Ti3S4 (P63/m)

The starting structure is that of Ti3Se4 (P6_3/m), with Se replaced by S.

How was it computed?
Quantum ESPRESSO relaxed the cell in PBEsol, with GBRV 1.5 ultrasoft PBEsol pseudopotentials, cutoffs of 40 Ry for the orbitals and 320 Ry for the density, and Gaussian smearing of 0.1 eV. A copy was also relaxed with the machine-learned potential PET-MAD-S 1.6.

Computing times, on virtual CPUs of a shared server
Method | k-points | One run
PBEsol (Quantum ESPRESSO) | 4×4×10 | 1.8 min on 8 CPUs
PET-MAD-S 1.6 | n/a | under 1 s on 1 CPU
One run is the wall time to compute the 14-atom cell from scratch, at fixed geometry with those k-points, plus any analysis of its bands, orbitals and charges, which differs between methods.

The density of states is a broadened average over interpolated bands, and can be 20% or more from the value at the Fermi level itself. The formation energy's elemental references include the S8 molecule.

Where are the atoms?
data_Ti3S4
_symmetry_space_group_name_H-M 'P63/m'
_symmetry_Int_Tables_number 176
_cell_length_a 9.385
_cell_length_b 9.385
_cell_length_c 3.34
_cell_angle_alpha 90
_cell_angle_beta 90
_cell_angle_gamma 120
loop_
_atom_site_label
_atom_site_fract_x
_atom_site_fract_y
_atom_site_fract_z
S1 0.3569 0.0515 0.25
S2 0.3333 0.6667 0.25
Ti1 0.6454 0.1322 0.25

What does the calculation predict?
Property | PBEsol | PET-MAD-S 1.6
Formation energy (eV/atom) | −1.611 | −1.696
Volume per atom (Å³) | 18.20 | 18.85
Bulk modulus (GPa) | n/a | 71
Density of states within 0.4 eV of E_F (states/eV per atom) | 0.46 | n/a

It has no band gap in PBEsol, and the states at the Fermi level are mainly Ti d.

What is known of its stability?
At 0 K, PET-MAD-S 1.6 finds no imaginary vibration in a supercell of 56 atoms.